Relaxed structures: LiMg2Hg

In LiMg2Hg, every Hg atom was replaced by Zn, Ga or Ag. Each began in the structure of LiMg2Hg, and the atoms and the lattice relaxed within its symmetry.

LiMg2Hg (Fm-3m), relaxed in PBE (GPAW):
{"group": "Fm-3m", "cell": {"a": 6.794}, "sites": [["Hg", "4a", 0, 0, 0], ["Li", "4b", 0, 0, 0.5], ["Mg", "8c", 0.25, 0.25, 0.25]]}

LiMg2Hg (Fm-3m), relaxed in PBE+D3(BJ) (Quantum ESPRESSO):
{"group": "Fm-3m", "cell": {"a": 6.647}, "sites": [["Hg", "4a", 0, 0, 0], ["Li", "4b", 0, 0, 0.5], ["Mg", "8c", 0.25, 0.25, 0.25]]}

LiMg2Hg (Fm-3m), relaxed in r2SCAN+D3(BJ) (GPAW):
{"group": "Fm-3m", "cell": {"a": 6.684}, "sites": [["Hg", "4a", 0, 0, 0], ["Li", "4b", 0, 0, 0.5], ["Mg", "8c", 0.25, 0.25, 0.25]]}

LiMg2Hg (Fm-3m), relaxed in vdW-DF-C09 (SIESTA):
{"group": "Fm-3m", "cell": {"a": 6.65}, "sites": [["Hg", "4a", 0, 0, 0], ["Li", "4b", 0, 0, 0.5], ["Mg", "8c", 0.25, 0.25, 0.25]]}

LiMg2Zn (Fm-3m), relaxed in PBE+D3(BJ) (Quantum ESPRESSO):
{"group": "Fm-3m", "cell": {"a": 6.476}, "sites": [["Li", "4b", 0, 0, 0.5], ["Mg", "8c", 0.25, 0.25, 0.25], ["Zn", "4a", 0, 0, 0]]}

LiMg2Zn (Fm-3m), relaxed in vdW-DF-C09 (SIESTA):
{"group": "Fm-3m", "cell": {"a": 6.561}, "sites": [["Li", "4b", 0, 0, 0.5], ["Mg", "8c", 0.25, 0.25, 0.25], ["Zn", "4a", 0, 0, 0]]}

LiMg2Ga (Fm-3m), relaxed in PBE (GPAW):
{"group": "Fm-3m", "cell": {"a": 6.69}, "sites": [["Ga", "4a", 0, 0, 0], ["Li", "4b", 0, 0, 0.5], ["Mg", "8c", 0.25, 0.25, 0.25]]}

LiMg2Ga (Fm-3m), relaxed in PBE+D3(BJ) (Quantum ESPRESSO):
{"group": "Fm-3m", "cell": {"a": 6.532}, "sites": [["Ga", "4a", 0, 0, 0], ["Li", "4b", 0, 0, 0.5], ["Mg", "8c", 0.25, 0.25, 0.25]]}

LiMg2Ga (Fm-3m), relaxed in vdW-DF-C09 (SIESTA):
{"group": "Fm-3m", "cell": {"a": 6.653}, "sites": [["Ga", "4a", 0, 0, 0], ["Li", "4b", 0, 0, 0.5], ["Mg", "8c", 0.25, 0.25, 0.25]]}

LiMg2Ag (Fm-3m), relaxed in PBE (GPAW):
{"group": "Fm-3m", "cell": {"a": 6.679}, "sites": [["Ag", "4a", 0, 0, 0], ["Li", "4b", 0, 0, 0.5], ["Mg", "8c", 0.25, 0.25, 0.25]]}

LiMg2Ag (Fm-3m), relaxed in PBE+D3(BJ) (Quantum ESPRESSO):
{"group": "Fm-3m", "cell": {"a": 6.538}, "sites": [["Ag", "4a", 0, 0, 0], ["Li", "4b", 0, 0, 0.5], ["Mg", "8c", 0.25, 0.25, 0.25]]}

LiMg2Ag (Fm-3m), relaxed in r2SCAN+D3(BJ) (GPAW):
{"group": "Fm-3m", "cell": {"a": 6.582}, "sites": [["Ag", "4a", 0, 0, 0], ["Li", "4b", 0, 0, 0.5], ["Mg", "8c", 0.25, 0.25, 0.25]]}

LiMg2Ag (Fm-3m), relaxed in vdW-DF-C09 (SIESTA):
{"group": "Fm-3m", "cell": {"a": 6.613}, "sites": [["Ag", "4a", 0, 0, 0], ["Li", "4b", 0, 0, 0.5], ["Mg", "8c", 0.25, 0.25, 0.25]]}

LiMg2Zn (Fm-3m), held on the lattice of LiMg2Hg, relaxed in PBE (GPAW):
{"group": "Fm-3m", "cell": {"a": 6.794}, "sites": [["Li", "4b", 0, 0, 0.5], ["Mg", "8c", 0.25, 0.25, 0.25], ["Zn", "4a", 0, 0, 0]]}

LiMg2Zn (Fm-3m), held on the lattice of LiMg2Hg, relaxed in PBE+D3(BJ) (Quantum ESPRESSO):
{"group": "Fm-3m", "cell": {"a": 6.647}, "sites": [["Li", "4b", 0, 0, 0.5], ["Mg", "8c", 0.25, 0.25, 0.25], ["Zn", "4a", 0, 0, 0]]}

LiMg2Zn (Fm-3m), held on the lattice of LiMg2Hg, relaxed in vdW-DF-C09 (SIESTA):
{"group": "Fm-3m", "cell": {"a": 6.651}, "sites": [["Li", "4b", 0, 0, 0.5], ["Mg", "8c", 0.25, 0.25, 0.25], ["Zn", "4a", 0, 0, 0]]}
